Relaxed structures: CdAsP

In CdAsP, every As atom was replaced by Sb or Bi. Each began in the structure of CdAsP, and the atoms and the lattice relaxed within its symmetry.

CdAsP (I212121), relaxed in vdW-DF3-opt2 (Quantum ESPRESSO):
{"group": "I2_12_12_1", "cell": {"a": 4.624, "b": 7.529, "c": 8.21}, "sites": [["As", "4b", 0.25, 0.0507, 0.5], ["Cd", "4a", 0.1335, 0.5, 0.75], ["P", "4c", 0, 0.25, 0.3283]]}

CdAsP (I212121), relaxed in LDA (GPAW):
{"group": "I2_12_12_1", "cell": {"a": 4.499, "b": 7.447, "c": 7.961}, "sites": [["As", "4b", 0.25, 0.0522, 0.5], ["Cd", "4a", 0.1344, 0.5, 0.75], ["P", "4c", 0, 0.25, 0.3239]]}

CdSbP (I212121), relaxed in LDA (GPAW):
{"group": "I2_12_12_1", "cell": {"a": 4.697, "b": 7.332, "c": 8.539}, "sites": [["Cd", "4a", 0.1449, 0.5, 0.75], ["P", "4c", 0, 0.25, 0.3238], ["Sb", "4b", 0.25, 0.0256, 0.5]]}

CdBiP (I212121), relaxed in vdW-DF3-opt2 (Quantum ESPRESSO):
{"group": "I2_12_12_1", "cell": {"a": 4.934, "b": 7.295, "c": 9.068}, "sites": [["Bi", "4b", 0.25, 0.4957, 0.5], ["Cd", "4a", 0.1518, 0, 0.25], ["P", "4c", 0, 0.25, 0.6701]]}

CdBiP (I212121), relaxed in LDA (GPAW):
{"group": "I2_12_12_1", "cell": {"a": 4.796, "b": 7.221, "c": 8.813}, "sites": [["Bi", "4b", 0.25, 0.4948, 0.5], ["Cd", "4a", 0.1531, 0, 0.25], ["P", "4c", 0, 0.25, 0.6737]]}

CdSbP (I212121), held on the lattice of CdAsP, relaxed in LDA (GPAW):
{"group": "I2_12_12_1", "cell": {"a": 4.498, "b": 7.448, "c": 7.961}, "sites": [["Cd", "4a", 0.1525, 0.5, 0.75], ["P", "4c", 0, 0.25, 0.309], ["Sb", "4b", 0.25, 0.0303, 0.5]]}
